Relaxed structures: YSc5AlN7

A uniaxial stress strained YSc5AlN7 along [1-100]. Positive strain is tensile. The atoms and the rest of the lattice relaxed, so that the only stress is the imposed one.

YSc5AlN7 (R3m), relaxed in r2SCAN+D3(BJ):
{"group": "R3m", "cell": {"a": 3.171, "c": 54.264}, "sites": [["Al", "3a", 0, 0, 0.2871], ["N", "3a", 0, 0, 0.0696], ["N", "3a", 0, 0, 0.2189], ["N", "3a", 0, 0, 0.3552], ["N", "3a", 0, 0, 0.4982], ["N", "3a", 0, 0, 0.641], ["N", "3a", 0, 0, 0.7839], ["N", "3a", 0, 0, 0.9332], ["Sc", "3a", 0, 0, 0.141], ["Sc", "3a", 0, 0, 0.4267], ["Sc", "3a", 0, 0, 0.5762], ["Sc", "3a", 0, 0, 0.7124], ["Sc", "3a", 0, 0, 0.998], ["Y", "3a", 0, 0, 0.8586]]}

YSc5AlN7 (R3m), relaxed in r2SCANh:
{"group": "R3m", "cell": {"a": 3.179, "c": 54.397}, "sites": [["Al", "3a", 0, 0, 0.287], ["N", "3a", 0, 0, 0.0696], ["N", "3a", 0, 0, 0.2189], ["N", "3a", 0, 0, 0.3552], ["N", "3a", 0, 0, 0.4982], ["N", "3a", 0, 0, 0.641], ["N", "3a", 0, 0, 0.7839], ["N", "3a", 0, 0, 0.9331], ["Sc", "3a", 0, 0, 0.1411], ["Sc", "3a", 0, 0, 0.4268], ["Sc", "3a", 0, 0, 0.5761], ["Sc", "3a", 0, 0, 0.7124], ["Sc", "3a", 0, 0, 0.998], ["Y", "3a", 0, 0, 0.8586]]}

YSc5AlN7 (R3m), relaxed in HSE06:
{"group": "R3m", "cell": {"a": 3.177, "c": 54.328}, "sites": [["Al", "3a", 0, 0, 0.713], ["N", "3a", 0, 0, 0.0669], ["N", "3a", 0, 0, 0.216], ["N", "3a", 0, 0, 0.359], ["N", "3a", 0, 0, 0.5017], ["N", "3a", 0, 0, 0.6448], ["N", "3a", 0, 0, 0.7811], ["N", "3a", 0, 0, 0.9304], ["Sc", "3a", 0, 0, 0.002], ["Sc", "3a", 0, 0, 0.2876], ["Sc", "3a", 0, 0, 0.4239], ["Sc", "3a", 0, 0, 0.5732], ["Sc", "3a", 0, 0, 0.8589], ["Y", "3a", 0, 0, 0.1414]]}

YSc5AlN7 (R3m), -1% uniaxial strain along [1-100], relaxed in r2SCAN:
{"group": "Cm", "cell": {"a": 5.46, "b": 3.193, "c": 18.279, "beta": 95.85}, "sites": [["Al", "2a", 0.2123, 0.5, 0.1388], ["N", "2a", 0.0018, 0.5, 0.5054], ["N", "2a", 0.0627, 0, 0.2005], ["N", "2a", 0.1471, 0.5, 0.9342], ["N", "2a", 0.2169, 0, 0.6483], ["N", "2a", 0.2776, 0.5, 0.3433], ["N", "2a", 0.362, 0, 0.0771], ["N", "2a", 0.432, 0.5, 0.7912], ["Sc", "2a", 0.0045, 0, 0.0059], ["Sc", "2a", 0.0744, 0.5, 0.7198], ["Sc", "2a", 0.2895, 0, 0.8627], ["Sc", "2a", 0.3592, 0.5, 0.5769], ["Sc", "2a", 0.4202, 0, 0.2716], ["Y", "2a", 0.1397, 0, 0.4243]]}

YSc5AlN7 (R3m), -1% uniaxial strain along [1-100], relaxed in PBEsol:
{"group": "Cm", "cell": {"a": 5.428, "b": 3.174, "c": 18.157, "beta": 95.81}, "sites": [["Al", "2a", 0.2123, 0.5, 0.1388], ["N", "2a", 0.0019, 0.5, 0.5056], ["N", "2a", 0.0633, 0, 0.2008], ["N", "2a", 0.1468, 0.5, 0.9341], ["N", "2a", 0.2169, 0, 0.6483], ["N", "2a", 0.278, 0.5, 0.3433], ["N", "2a", 0.3614, 0, 0.0767], ["N", "2a", 0.4318, 0.5, 0.7912], ["Sc", "2a", 0.0041, 0, 0.0056], ["Sc", "2a", 0.0743, 0.5, 0.7198], ["Sc", "2a", 0.2893, 0, 0.8626], ["Sc", "2a", 0.3593, 0.5, 0.577], ["Sc", "2a", 0.4207, 0, 0.2718], ["Y", "2a", 0.14, 0, 0.4245]]}

YSc5AlN7 (R3m), -1% uniaxial strain along [1-100], relaxed in r2SCANh:
{"group": "Cm", "cell": {"a": 5.451, "b": 3.188, "c": 18.255, "beta": 95.86}, "sites": [["Al", "2a", 0.2877, 0, 0.8611], ["N", "2a", 0.068, 0, 0.2088], ["N", "2a", 0.138, 0.5, 0.923], ["N", "2a", 0.2224, 0, 0.6567], ["N", "2a", 0.2831, 0.5, 0.3518], ["N", "2a", 0.3529, 0, 0.0657], ["N", "2a", 0.4373, 0.5, 0.7994], ["N", "2a", 0.4982, 0, 0.4947], ["Sc", "2a", 0.0798, 0.5, 0.7284], ["Sc", "2a", 0.1408, 0, 0.4232], ["Sc", "2a", 0.2105, 0.5, 0.1372], ["Sc", "2a", 0.4256, 0, 0.2802], ["Sc", "2a", 0.4955, 0.5, 0.994], ["Y", "2a", 0.3603, 0.5, 0.5757]]}

YSc5AlN7 (R3m), -1% uniaxial strain along [1-100], relaxed in HSE06:
{"group": "Cm", "cell": {"a": 5.448, "b": 3.186, "c": 18.232, "beta": 95.87}, "sites": [["Al", "2a", 0.2877, 0, 0.8611], ["N", "2a", 0.068, 0, 0.2088], ["N", "2a", 0.1382, 0.5, 0.923], ["N", "2a", 0.2224, 0, 0.6566], ["N", "2a", 0.2831, 0.5, 0.3519], ["N", "2a", 0.3529, 0, 0.0657], ["N", "2a", 0.4372, 0.5, 0.7992], ["N", "2a", 0.4982, 0, 0.4948], ["Sc", "2a", 0.0797, 0.5, 0.7283], ["Sc", "2a", 0.1408, 0, 0.4233], ["Sc", "2a", 0.2105, 0.5, 0.1372], ["Sc", "2a", 0.4256, 0, 0.2803], ["Sc", "2a", 0.4955, 0.5, 0.994], ["Y", "2a", 0.3603, 0.5, 0.5757]]}

YSc5AlN7 (R3m), -2% uniaxial strain along [1-100], relaxed in r2SCAN:
{"group": "Cm", "cell": {"a": 5.405, "b": 3.202, "c": 18.309, "beta": 95.87}, "sites": [["Al", "2a", 0.2117, 0.5, 0.1388], ["N", "2a", 0.0018, 0.5, 0.5054], ["N", "2a", 0.0589, 0, 0.2005], ["N", "2a", 0.1493, 0.5, 0.9342], ["N", "2a", 0.2177, 0, 0.6483], ["N", "2a", 0.2743, 0.5, 0.3433], ["N", "2a", 0.3646, 0, 0.0771], ["N", "2a", 0.4335, 0.5, 0.7912], ["Sc", "2a", 0.007, 0, 0.0059], ["Sc", "2a", 0.0755, 0.5, 0.7198], ["Sc", "2a", 0.2913, 0, 0.8627], ["Sc", "2a", 0.3595, 0.5, 0.5769], ["Sc", "2a", 0.4168, 0, 0.2716], ["Y", "2a", 0.138, 0, 0.4243]]}

YSc5AlN7 (R3m), -2% uniaxial strain along [1-100], relaxed in PBEsol:
{"group": "Cm", "cell": {"a": 5.373, "b": 3.182, "c": 18.19, "beta": 95.79}, "sites": [["Al", "2a", 0.2118, 0.5, 0.1388], ["N", "2a", 0.002, 0.5, 0.5056], ["N", "2a", 0.06, 0, 0.2007], ["N", "2a", 0.1487, 0.5, 0.934], ["N", "2a", 0.2176, 0, 0.6484], ["N", "2a", 0.275, 0.5, 0.3433], ["N", "2a", 0.3636, 0, 0.0767], ["N", "2a", 0.4331, 0.5, 0.7912], ["Sc", "2a", 0.0063, 0, 0.0056], ["Sc", "2a", 0.0753, 0.5, 0.7198], ["Sc", "2a", 0.2909, 0, 0.8626], ["Sc", "2a", 0.3596, 0.5, 0.577], ["Sc", "2a", 0.4176, 0, 0.2718], ["Y", "2a", 0.1385, 0, 0.4245]]}

YSc5AlN7 (R3m), -2% uniaxial strain along [1-100], relaxed in r2SCANh:
{"group": "Cm", "cell": {"a": 5.396, "b": 3.198, "c": 18.285, "beta": 95.89}, "sites": [["Al", "2a", 0.2117, 0.5, 0.1388], ["N", "2a", 0.0019, 0.5, 0.5053], ["N", "2a", 0.0589, 0, 0.2005], ["N", "2a", 0.1493, 0.5, 0.9343], ["N", "2a", 0.2177, 0, 0.6482], ["N", "2a", 0.2742, 0.5, 0.3433], ["N", "2a", 0.3646, 0, 0.0771], ["N", "2a", 0.4335, 0.5, 0.7913], ["Sc", "2a", 0.0069, 0, 0.0059], ["Sc", "2a", 0.0755, 0.5, 0.7198], ["Sc", "2a", 0.2914, 0, 0.8628], ["Sc", "2a", 0.3595, 0.5, 0.5768], ["Sc", "2a", 0.4168, 0, 0.2716], ["Y", "2a", 0.138, 0, 0.4243]]}

YSc5AlN7 (R3m), -2% uniaxial strain along [1-100], relaxed in HSE06:
{"group": "Cm", "cell": {"a": 5.393, "b": 3.196, "c": 18.262, "beta": 95.9}, "sites": [["Al", "2a", 0.2117, 0.5, 0.1389], ["N", "2a", 0.0019, 0.5, 0.5052], ["N", "2a", 0.0591, 0, 0.2008], ["N", "2a", 0.1492, 0.5, 0.9343], ["N", "2a", 0.2177, 0, 0.6481], ["N", "2a", 0.2744, 0.5, 0.3434], ["N", "2a", 0.3644, 0, 0.077], ["N", "2a", 0.4335, 0.5, 0.7912], ["Sc", "2a", 0.0068, 0, 0.006], ["Sc", "2a", 0.0755, 0.5, 0.7197], ["Sc", "2a", 0.2913, 0, 0.8628], ["Sc", "2a", 0.3596, 0.5, 0.5767], ["Sc", "2a", 0.4169, 0, 0.2717], ["Y", "2a", 0.1381, 0, 0.4243]]}

YSc5AlN7 (R3m), -3% uniaxial strain along [1-100], relaxed in r2SCAN:
{"group": "Cm", "cell": {"a": 5.349, "b": 3.212, "c": 18.34, "beta": 95.85}, "sites": [["Al", "2a", 0.2889, 0, 0.8612], ["N", "2a", 0.0651, 0, 0.2088], ["N", "2a", 0.1331, 0.5, 0.9229], ["N", "2a", 0.2288, 0, 0.6568], ["N", "2a", 0.2815, 0.5, 0.3517], ["N", "2a", 0.3487, 0, 0.0658], ["N", "2a", 0.4445, 0.5, 0.7996], ["N", "2a", 0.498, 0, 0.4946], ["Sc", "2a", 0.0864, 0.5, 0.7284], ["Sc", "2a", 0.1402, 0, 0.4231], ["Sc", "2a", 0.207, 0.5, 0.1373], ["Sc", "2a", 0.4235, 0, 0.2802], ["Sc", "2a", 0.4908, 0.5, 0.9941], ["Y", "2a", 0.3635, 0.5, 0.5757]]}

YSc5AlN7 (R3m), -3% uniaxial strain along [1-100], relaxed in PBEsol:
{"group": "Cm", "cell": {"a": 5.318, "b": 3.191, "c": 18.223, "beta": 95.73}, "sites": [["Al", "2a", 0.2112, 0.5, 0.1388], ["N", "2a", 0.0022, 0.5, 0.5057], ["N", "2a", 0.057, 0, 0.2007], ["N", "2a", 0.1505, 0.5, 0.934], ["N", "2a", 0.2183, 0, 0.6484], ["N", "2a", 0.2723, 0.5, 0.3432], ["N", "2a", 0.3656, 0, 0.0767], ["N", "2a", 0.4344, 0.5, 0.7912], ["Sc", "2a", 0.0082, 0, 0.0057], ["Sc", "2a", 0.0762, 0.5, 0.7198], ["Sc", "2a", 0.2924, 0, 0.8626], ["Sc", "2a", 0.3598, 0.5, 0.577], ["Sc", "2a", 0.4147, 0, 0.2718], ["Y", "2a", 0.1372, 0, 0.4245]]}

YSc5AlN7 (R3m), -3% uniaxial strain along [1-100], relaxed in r2SCAN+D3(BJ):
{"group": "Cm", "cell": {"a": 5.328, "b": 3.198, "c": 18.271, "beta": 95.78}, "sites": [["Al", "2a", 0.2112, 0.5, 0.1388], ["N", "2a", 0.0021, 0.5, 0.5055], ["N", "2a", 0.0561, 0, 0.2003], ["N", "2a", 0.1509, 0.5, 0.9343], ["N", "2a", 0.2184, 0, 0.6483], ["N", "2a", 0.2717, 0.5, 0.3431], ["N", "2a", 0.3664, 0, 0.0772], ["N", "2a", 0.4347, 0.5, 0.7913], ["Sc", "2a", 0.0087, 0, 0.0059], ["Sc", "2a", 0.0764, 0.5, 0.7198], ["Sc", "2a", 0.2927, 0, 0.8628], ["Sc", "2a", 0.3598, 0.5, 0.577], ["Sc", "2a", 0.4141, 0, 0.2715], ["Y", "2a", 0.1368, 0, 0.4243]]}

YSc5AlN7 (R3m), -3% uniaxial strain along [1-100], relaxed in r2SCANh:
{"group": "Cm", "cell": {"a": 5.341, "b": 3.207, "c": 18.315, "beta": 95.86}, "sites": [["Al", "2a", 0.2111, 0.5, 0.1388], ["N", "2a", 0.002, 0.5, 0.5053], ["N", "2a", 0.0555, 0, 0.2005], ["N", "2a", 0.1513, 0.5, 0.9343], ["N", "2a", 0.2185, 0, 0.6482], ["N", "2a", 0.2712, 0.5, 0.3432], ["N", "2a", 0.3669, 0, 0.0771], ["N", "2a", 0.4349, 0.5, 0.7912], ["Sc", "2a", 0.0091, 0, 0.0059], ["Sc", "2a", 0.0765, 0.5, 0.7198], ["Sc", "2a", 0.293, 0, 0.8628], ["Sc", "2a", 0.3599, 0.5, 0.5768], ["Sc", "2a", 0.4136, 0, 0.2716], ["Y", "2a", 0.1366, 0, 0.4243]]}

YSc5AlN7 (R3m), -3% uniaxial strain along [1-100], relaxed in HSE06:
{"group": "Cm", "cell": {"a": 5.338, "b": 3.205, "c": 18.292, "beta": 95.89}, "sites": [["Al", "2a", 0.2111, 0.5, 0.1389], ["N", "2a", 0.0021, 0.5, 0.5052], ["N", "2a", 0.0557, 0, 0.2008], ["N", "2a", 0.1512, 0.5, 0.9343], ["N", "2a", 0.2185, 0, 0.6481], ["N", "2a", 0.2713, 0.5, 0.3434], ["N", "2a", 0.3667, 0, 0.077], ["N", "2a", 0.4348, 0.5, 0.7912], ["Sc", "2a", 0.0089, 0, 0.006], ["Sc", "2a", 0.0765, 0.5, 0.7197], ["Sc", "2a", 0.2929, 0, 0.8628], ["Sc", "2a", 0.3599, 0.5, 0.5767], ["Sc", "2a", 0.4137, 0, 0.2717], ["Y", "2a", 0.1367, 0, 0.4243]]}

YSc5AlN7 (R3m), -3% uniaxial strain along [1-100], other dimensions held, relaxed in r2SCAN:
{"group": "Cm", "cell": {"a": 5.349, "b": 3.184, "c": 18.244, "beta": 95.61}, "sites": [["Al", "2a", 0.2884, 0, 0.8612], ["N", "2a", 0.0664, 0, 0.2087], ["N", "2a", 0.1355, 0.5, 0.9228], ["N", "2a", 0.226, 0, 0.657], ["N", "2a", 0.2821, 0.5, 0.3517], ["N", "2a", 0.3506, 0, 0.0657], ["N", "2a", 0.4412, 0.5, 0.7998], ["N", "2a", 0.4979, 0, 0.4945], ["Sc", "2a", 0.0834, 0.5, 0.7286], ["Sc", "2a", 0.1403, 0, 0.4231], ["Sc", "2a", 0.2086, 0.5, 0.1372], ["Sc", "2a", 0.4244, 0, 0.2802], ["Sc", "2a", 0.4931, 0.5, 0.994], ["Y", "2a", 0.362, 0.5, 0.5757]]}

YSc5AlN7 (R3m), -3% uniaxial strain along [1-100], other dimensions held, relaxed in PBEsol:
{"group": "Cm", "cell": {"a": 5.318, "b": 3.165, "c": 18.12, "beta": 95.61}, "sites": [["Al", "2a", 0.2884, 0, 0.8613], ["N", "2a", 0.0666, 0, 0.2087], ["N", "2a", 0.1362, 0.5, 0.9232], ["N", "2a", 0.2255, 0, 0.657], ["N", "2a", 0.2822, 0.5, 0.3516], ["N", "2a", 0.3511, 0, 0.0659], ["N", "2a", 0.4404, 0.5, 0.7995], ["N", "2a", 0.4978, 0, 0.4942], ["Sc", "2a", 0.0829, 0.5, 0.7284], ["Sc", "2a", 0.1403, 0, 0.4229], ["Sc", "2a", 0.2089, 0.5, 0.1373], ["Sc", "2a", 0.4245, 0, 0.2802], ["Sc", "2a", 0.4935, 0.5, 0.9943], ["Y", "2a", 0.3616, 0.5, 0.5756]]}

YSc5AlN7 (R3m), -3% uniaxial strain along [1-100], other dimensions held, relaxed in r2SCANh:
{"group": "Cm", "cell": {"a": 5.341, "b": 3.179, "c": 18.22, "beta": 95.61}, "sites": [["Al", "2a", 0.2884, 0, 0.8612], ["N", "2a", 0.0664, 0, 0.2087], ["N", "2a", 0.1355, 0.5, 0.9228], ["N", "2a", 0.226, 0, 0.6569], ["N", "2a", 0.2821, 0.5, 0.3517], ["N", "2a", 0.3507, 0, 0.0657], ["N", "2a", 0.4412, 0.5, 0.7997], ["N", "2a", 0.4979, 0, 0.4946], ["Sc", "2a", 0.0834, 0.5, 0.7286], ["Sc", "2a", 0.1403, 0, 0.4231], ["Sc", "2a", 0.2086, 0.5, 0.1372], ["Sc", "2a", 0.4244, 0, 0.2802], ["Sc", "2a", 0.4931, 0.5, 0.994], ["Y", "2a", 0.3619, 0.5, 0.5758]]}

YSc5AlN7 (R3m), -3% uniaxial strain along [1-100], other dimensions held, relaxed in HSE06:
{"group": "Cm", "cell": {"a": 5.337, "b": 3.177, "c": 18.197, "beta": 95.61}, "sites": [["Al", "2a", 0.2884, 0, 0.8611], ["N", "2a", 0.0665, 0, 0.2087], ["N", "2a", 0.1358, 0.5, 0.9229], ["N", "2a", 0.2259, 0, 0.6568], ["N", "2a", 0.2821, 0.5, 0.3518], ["N", "2a", 0.3508, 0, 0.0657], ["N", "2a", 0.441, 0.5, 0.7994], ["N", "2a", 0.4978, 0, 0.4947], ["Sc", "2a", 0.0832, 0.5, 0.7284], ["Sc", "2a", 0.1402, 0, 0.4232], ["Sc", "2a", 0.2087, 0.5, 0.1372], ["Sc", "2a", 0.4244, 0, 0.2802], ["Sc", "2a", 0.4933, 0.5, 0.994], ["Y", "2a", 0.3618, 0.5, 0.5758]]}
